Crystal record: CaLaSe2 (R-3m)

CaLaSe2 was derived from CaYSe2 (R-3m) by replacing Y by La.

The geometry is from r2SCAN (500 eV cutoff) under symmetry constraints. Values from PBEsol follow a separate relaxation.

Computing times, on virtual CPUs of a shared AMD EPYC server
Method | k-points | One run
r2SCAN | 11×11×11 | 45 s on 1 CPU
PBEsol | 11×11×11 | 36 s on 1 CPU
r2SCAN+SOC | 11×11×11 | 71 s on 2 CPUs
HSE06 | 9×9×9 | 28 s on 8 CPUs
HSE12s+SOC | 9×9×9 | 1.9 min on 16 CPUs
One run is the wall time to compute the 4-atom cell from scratch, at fixed geometry with those k-points, plus any analysis of its bands, orbitals and charges, which differs between methods.

The plasma energy is the unscreened one, from the bands' slopes on the Fermi surface, which was sampled on a fine grid of its own, and not on the k-mesh. It is not the plasmon's energy, which is shifted by transitions between bands. Among metals that have been measured, Drude fits to optical data mostly come within 10% of such values for simple and noble metals. They are up to about 40% lower for transition metals and their compounds, and lower still for strongly correlated ones. The mean over directions is a root mean square. The resistivity is only the part that phonons cause in a perfect, ordered crystal, by the Boltzmann equation with harmonic phonons and no thermal expansion. In tests, half of 74 compounds measured 1.1 to 2 times r2SCAN's value, or 1.2 to 2.1 times PBEsol's, in part from their defects. A quarter measured more, carbides often several times as much, and a few about a third less than was computed. The mean over directions is the inverse of the mean conductivity, and is near a polycrystal's value.

The crystal is trigonal (R-3m). Its primitive cell in POSCAR format:
CaLaSe2
1.0
-4.2291 0 0
2.1146 -3.6625 0
2.1146 1.2208 7.0337
Ca Se La
1 2 1
Direct
0 0 0
0.5081 0.254 0.7621
0.4919 0.746 0.2379
0 0.5 0.5

Property | r2SCAN | PBEsol
Formation energy (eV/atom) | −2.241 | −1.996
Volume per atom (Å³) | 27.24 | 26.16
Resistivity from phonons at 300 K (mean over directions), in μΩ cm | 41.2 | 31.4
Drude plasma energy (mean over directions), in eV | 3.79 | 3.91

It has no band gap in r2SCAN. It has none in HSE06 or HSE12s+SOC either.

At 0 K, r2SCAN finds no imaginary vibration in a supercell of 256 atoms.